Monoclinic ScYN2 from first principles

This crystal was modelled from ScInN2 (C2; itself made from ScN by substitution) by replacing In by Y.

How was it computed?
PBE: plane-wave DFT, gave the structure
r2SCANh: hybrid DFT, at the PBE geometry
PET-OMAD-S: machine-learned potential, relaxed for itself
r2SCAN+D3(BJ): meta-GGA DFT, at the PBE geometry

Computing times, on virtual CPUs of a shared Intel Xeon (Granite Rapids) server
Method | k-points | One run
PBE | 5×5×5 | 1.9 min on 1 CPU
r2SCAN+D3(BJ) | 5×5×5 | 3.4 min on 2 CPUs
r2SCANh | 3×3×3 | 5.3 min on 1 CPU
PET-OMAD-S | n/a | under 1 s on 1 CPU
One run is the wall time to compute the 12-atom cell from scratch, at fixed geometry with those k-points, plus any analysis of its bands, orbitals and charges, which differs between methods.

Where are the atoms?
Monoclinic, C2 (No. 5), with a = 5.787 Å, b = 10.016 Å, c = 5.783 Å, β = 109.6°
N 4c (0.244, 0.5056, 0.245), 4c (0.243, 0.1716, 0.245), 4c (0.243, 0.3249, 0.754)
Sc 2a (0, 0.6648, 0), 2b (0, 0.1694, 1/2), 2a (0, 0.3285, 0)
Y 2a (0, 0.0000, 0), 2b (0, 0.5001, 1/2), 2b (0, 0.8331, 1/2)

Y has 6 N at 2.35 to 2.43 Å; Sc has 6 N at 2.26 to 2.41 Å.

What does the calculation predict?
Property | Method and value
Band gap (eV) | PBE gives 0.12, r2SCANh gives 1.03, r2SCAN+D3(BJ) gives 0.48
Formation energy (eV/atom) | PBE gives −1.739, PET-OMAD-S gives −1.934
Volume per atom (Å³) | PBE gives 13.16, PET-OMAD-S gives 12.75
Bulk modulus (GPa) | PBE gives 174, PET-OMAD-S gives 172
Harmonic-mean hole mass (m_e) | r2SCAN+D3(BJ) gives 0.38
Shear modulus (GPa) | PBE gives 129, PET-OMAD-S gives 132
Highest TO phonon at Γ (cm⁻¹) | PBE gives 594, PET-OMAD-S gives 616

What is known of its stability?
At 0 K, PBE finds no imaginary vibration at the zone centre.